Monoclinic In2Ga4AsSb5 from first principles

The starting structure is that of GaSb (F-43m), with 1/3 of the Ga replaced by In and 1/6 of the Sb replaced by As in one ordered arrangement.

The geometry is from r2SCAN (our DFT code, 500 eV cutoff) under symmetry constraints. Values from PBEsol (our DFT code) and the machine-learned potential PET-MAD-S 1.6 follow a separate relaxation.

Computing times, on virtual CPUs of a shared Intel Xeon (Granite Rapids) server
Method | k-points | One run
r2SCAN (our DFT code) | 4×7×3 | 2.7 min on 4 CPUs
r2SCAN (VASP) | 4×7×3 | not given
PBEsol (our DFT code) | 4×7×3 | 2.6 min on 2 CPUs
r2SCAN+SOC (our DFT code) | 4×7×3 | 12 min on 4 CPUs
PET-MAD-S 1.6 | n/a | under 1 s on 1 CPU
One run is the wall time to compute the 12-atom cell from scratch, at fixed geometry with those k-points, plus any analysis of its bands, orbitals and charges, which differs between methods.

The density of states is a broadened average over interpolated bands, and can be 20% or more from the value at the Fermi level itself. The orbitals' densities at the program's own Fermi level add up to more than the r2SCAN density of states. Two such values in three are over 10% too low, and some by half.

The crystal is monoclinic (Pm). Its primitive cell in fractional coordinates:
a, b, c = 7.587, 4.387, 10.781 Å; α, β, γ = 90°, 90.05°, 90°
Ga 0.1652 0.5 0.3355
Ga 0.3195 0 0.6652
Ga 0.6682 0 0.3436
Ga 0.8456 0.5 0.6685
As 0 0 0.7369
In 0.0005 0 0.9835
In 0.5007 0.5 0.9997
Sb 0.1626 0.5 0.0905
Sb 0.3303 0 0.4174
Sb 0.4992 0.5 0.7395
Sb 0.6718 0 0.0976
Sb 0.8364 0.5 0.4221

Method | Formation energy (eV/atom) | Bulk modulus (GPa) | Density of states within 0.4 eV of E_F (states/eV per atom)
r2SCAN | −0.221 | n/a | 0.05
PBEsol | −0.093 | n/a | 0.07
PET-MAD-S 1.6 | −0.225 | 47 | n/a

Local-orbital PBE in the program CP2K has no result, as its relaxation didn't settle in 14 steps.

At 0 K, PET-MAD-S 1.6 finds no imaginary vibration in a supercell of 24 atoms.